Relaxed structures: Ag16Al15Sn

A second Sn atom was put on Al sites at different distances from the first, in Sn-doped AgAl. All runs used one cell of 32 atoms, in which the atoms and the lattice relaxed.

Ag16Al15Sn (R3m), relaxed in r2SCAN:
{"group": "R3m", "cell": {"a": 5.909, "c": 53.38}, "sites": [["Ag", "3a", 0, 0, 0.0633], ["Ag", "3a", 0, 0, 0.189], ["Ag", "3a", 0, 0, 0.8108], ["Ag", "3a", 0, 0, 0.9388], ["Ag", "9b", 0.1667, 0.3333, 0.1441], ["Ag", "9b", 0.1669, 0.3337, 0.3952], ["Ag", "9b", 0.1669, 0.3339, 0.5221], ["Ag", "9b", 0.1701, 0.3402, 0.27], ["Al", "3a", 0, 0, 0.4367], ["Al", "3a", 0, 0, 0.5622], ["Al", "3a", 0, 0, 0.6873], ["Al", "9b", 0.0017, 0.5008, 0.437], ["Al", "9b", 0.0019, 0.501, 0.5628], ["Al", "9b", 0.012, 0.506, 0.6886], ["Al", "9b", 0.1668, 0.3336, 0.6464], ["Sn", "3a", 0, 0, 0.3132]]}

Ag16Al15Sn (R3m), relaxed in PBEsol:
{"group": "R3m", "cell": {"a": 5.896, "c": 52.788}, "sites": [["Ag", "3a", 0, 0, 0.0615], ["Ag", "3a", 0, 0, 0.1891], ["Ag", "3a", 0, 0, 0.8111], ["Ag", "3a", 0, 0, 0.9364], ["Ag", "9b", 0.0001, 0.5, 0.1891], ["Ag", "9b", 0.0005, 0.5003, 0.9379], ["Ag", "9b", 0.0006, 0.5003, 0.8113], ["Ag", "9b", 0.0068, 0.5034, 0.0636], ["Al", "3a", 0, 0, 0.3125], ["Al", "3a", 0, 0, 0.4381], ["Al", "3a", 0, 0, 0.563], ["Al", "9b", 0.0002, 0.5001, 0.6873], ["Al", "9b", 0.1675, 0.3351, 0.7708], ["Al", "9b", 0.1676, 0.3351, 0.896], ["Al", "9b", 0.1725, 0.345, 0.6444], ["Sn", "3a", 0, 0, 0.687]]}

Ag16Al15Sn (R3m), relaxed in r2SCAN+D3(BJ):
{"group": "R3m", "cell": {"a": 5.862, "c": 53.075}, "sites": [["Ag", "3a", 0, 0, 0.0633], ["Ag", "3a", 0, 0, 0.1889], ["Ag", "3a", 0, 0, 0.8109], ["Ag", "3a", 0, 0, 0.9388], ["Ag", "9b", 0, 0.5, 0.8108], ["Ag", "9b", 0.1669, 0.3338, 0.3953], ["Ag", "9b", 0.1669, 0.3338, 0.5221], ["Ag", "9b", 0.17, 0.3399, 0.2699], ["Al", "3a", 0, 0, 0.4368], ["Al", "3a", 0, 0, 0.5621], ["Al", "3a", 0, 0, 0.6873], ["Al", "9b", 0.0016, 0.5008, 0.437], ["Al", "9b", 0.002, 0.501, 0.5628], ["Al", "9b", 0.0117, 0.5058, 0.6886], ["Al", "9b", 0.1668, 0.3336, 0.6464], ["Sn", "3a", 0, 0, 0.3132]]}

Ag8Al7Sn (C2/m), close pair, relaxed in r2SCAN:
{"group": "C2/m", "cell": {"a": 10.291, "b": 5.947, "c": 18.274, "beta": 100.87}, "sites": [["Ag", "4i", 0.0609, 0, 0.4339], ["Ag", "4i", 0.061, 0.5, 0.4332], ["Ag", "4i", 0.189, 0, 0.8153], ["Ag", "4i", 0.1898, 0.5, 0.8045], ["Ag", "8j", 0.0651, 0.2437, 0.193], ["Ag", "8j", 0.1885, 0.2495, 0.5659], ["Al", "4i", 0.0649, 0, 0.9388], ["Al", "4i", 0.1876, 0, 0.3158], ["Al", "4i", 0.1886, 0.5, 0.3127], ["Al", "8j", 0.0631, 0.2477, 0.6867], ["Al", "8j", 0.1865, 0.2434, 0.0659], ["Sn", "4i", 0.0682, 0.5, 0.9337]]}

Ag8Al7Sn (C2/m), close pair, relaxed in PBEsol:
{"group": "C2/m", "cell": {"a": 10.259, "b": 5.933, "c": 18.066, "beta": 100.94}, "sites": [["Ag", "4i", 0.0609, 0.5, 0.4341], ["Ag", "4i", 0.0612, 0, 0.4336], ["Ag", "4i", 0.1887, 0.5, 0.8141], ["Ag", "4i", 0.1894, 0, 0.8038], ["Ag", "8j", 0.0651, 0.2564, 0.1935], ["Ag", "8j", 0.1884, 0.2506, 0.5657], ["Al", "4i", 0.0646, 0.5, 0.9378], ["Al", "4i", 0.1881, 0.5, 0.3166], ["Al", "4i", 0.1886, 0, 0.3135], ["Al", "8j", 0.0627, 0.2522, 0.6858], ["Al", "8j", 0.1869, 0.2566, 0.0671], ["Sn", "4i", 0.0678, 0, 0.9331]]}

Ag8Al7Sn (R-3m), middle pair, relaxed in r2SCAN:
{"group": "R-3m", "cell": {"a": 5.959, "c": 53.51}, "sites": [["Ag", "6c", 0, 0, 0.063], ["Ag", "6c", 0, 0, 0.189], ["Ag", "18h", 0.0007, 0.5003, 0.8112], ["Ag", "18h", 0.0072, 0.5036, 0.0637], ["Al", "6c", 0, 0, 0.4381], ["Al", "18h", 0.0008, 0.5004, 0.5624], ["Al", "18h", 0.0122, 0.5061, 0.6886], ["Sn", "6c", 0, 0, 0.3131]]}

Ag8Al7Sn (R-3m), middle pair, relaxed in PBEsol:
{"group": "R-3m", "cell": {"a": 5.943, "c": 52.918}, "sites": [["Ag", "6c", 0, 0, 0.0634], ["Ag", "6c", 0, 0, 0.1889], ["Ag", "18h", 0.0007, 0.5004, 0.8113], ["Ag", "18h", 0.0068, 0.5034, 0.0639], ["Al", "6c", 0, 0, 0.4384], ["Al", "18h", 0.0004, 0.5002, 0.5621], ["Al", "18h", 0.0116, 0.5058, 0.689], ["Sn", "6c", 0, 0, 0.3129]]}

Ag8Al7Sn (Cm), far pair, relaxed in r2SCAN:
{"group": "Cm", "cell": {"a": 10.298, "b": 5.955, "c": 18.193, "beta": 100.77}, "sites": [["Ag", "2a", 0.0606, 0.5, 0.1909], ["Ag", "2a", 0.0609, 0, 0.1769], ["Ag", "2a", 0.1908, 0, 0.5696], ["Ag", "2a", 0.1913, 0.5, 0.5726], ["Ag", "2a", 0.3098, 0.5, 0.4392], ["Ag", "2a", 0.3115, 0, 0.4336], ["Ag", "2a", 0.4367, 0.5, 0.8103], ["Ag", "2a", 0.438, 0, 0.8147], ["Ag", "4b", 0.0663, 0.2565, 0.4398], ["Ag", "4b", 0.1882, 0.25, 0.8144], ["Ag", "4b", 0.3109, 0.237, 0.1838], ["Ag", "4b", 0.4399, 0.2489, 0.5697], ["Al", "2a", 0.063, 0.5, 0.6914], ["Al", "2a", 0.0644, 0, 0.6899], ["Al", "2a", 0.1844, 0, 0.0567], ["Al", "2a", 0.3119, 0, 0.9366], ["Al", "2a", 0.3164, 0.5, 0.9333], ["Al", "2a", 0.4385, 0, 0.3137], ["Al", "4b", 0.0574, 0.2409, 0.9328], ["Al", "4b", 0.1884, 0.249, 0.3117], ["Al", "4b", 0.3136, 0.2472, 0.6906], ["Al", "4b", 0.4349, 0.2489, 0.0581], ["Sn", "2a", 0.1836, 0.5, 0.0583], ["Sn", "2a", 0.4392, 0.5, 0.3106]]}

Ag8Al7Sn (Cm), far pair, relaxed in PBEsol:
{"group": "Cm", "cell": {"a": 10.265, "b": 5.947, "c": 17.984, "beta": 100.86}, "sites": [["Ag", "2a", 0.0624, 0.5, 0.1862], ["Ag", "2a", 0.0637, 0, 0.1906], ["Ag", "2a", 0.1884, 0.5, 0.5661], ["Ag", "2a", 0.1902, 0, 0.5609], ["Ag", "2a", 0.3091, 0, 0.4279], ["Ag", "2a", 0.3094, 0.5, 0.4308], ["Ag", "2a", 0.4384, 0.5, 0.8216], ["Ag", "2a", 0.439, 0, 0.8085], ["Ag", "4b", 0.0604, 0.2513, 0.4307], ["Ag", "4b", 0.1888, 0.2631, 0.8154], ["Ag", "4b", 0.312, 0.2502, 0.1864], ["Ag", "4b", 0.4337, 0.2434, 0.5605], ["Al", "2a", 0.0611, 0.5, 0.6854], ["Al", "2a", 0.1841, 0, 0.0675], ["Al", "2a", 0.1881, 0.5, 0.0641], ["Al", "2a", 0.3151, 0.5, 0.9422], ["Al", "2a", 0.4362, 0.5, 0.3111], ["Al", "2a", 0.4373, 0, 0.3095], ["Al", "4b", 0.0644, 0.2512, 0.9405], ["Al", "4b", 0.1869, 0.2527, 0.3104], ["Al", "4b", 0.3114, 0.2512, 0.6873], ["Al", "4b", 0.4427, 0.2589, 0.068], ["Sn", "2a", 0.0609, 0, 0.6885], ["Sn", "2a", 0.3159, 0, 0.9408]]}

Ag8Al7Sn (Cm), far pair, relaxed in r2SCAN+D3(BJ):
{"group": "Cm", "cell": {"a": 10.218, "b": 5.907, "c": 18.098, "beta": 100.76}, "sites": [["Ag", "2a", 0.0622, 0.5, 0.1854], ["Ag", "2a", 0.0632, 0, 0.1898], ["Ag", "2a", 0.1885, 0.5, 0.5663], ["Ag", "2a", 0.1901, 0, 0.5608], ["Ag", "2a", 0.3087, 0, 0.4276], ["Ag", "2a", 0.3091, 0.5, 0.4305], ["Ag", "2a", 0.439, 0.5, 0.8226], ["Ag", "2a", 0.4392, 0, 0.8092], ["Ag", "4b", 0.0601, 0.251, 0.4304], ["Ag", "4b", 0.189, 0.2623, 0.8161], ["Ag", "4b", 0.3119, 0.25, 0.1858], ["Ag", "4b", 0.4339, 0.2439, 0.5603], ["Al", "2a", 0.0614, 0.5, 0.6862], ["Al", "2a", 0.1837, 0, 0.0667], ["Al", "2a", 0.1882, 0.5, 0.0633], ["Al", "2a", 0.3157, 0.5, 0.9432], ["Al", "2a", 0.4355, 0.5, 0.3103], ["Al", "2a", 0.4371, 0, 0.3088], ["Al", "4b", 0.065, 0.2511, 0.9418], ["Al", "4b", 0.1864, 0.2526, 0.3096], ["Al", "4b", 0.3118, 0.2512, 0.6882], ["Al", "4b", 0.4425, 0.2589, 0.0671], ["Sn", "2a", 0.061, 0, 0.6892], ["Sn", "2a", 0.3162, 0, 0.9417]]}
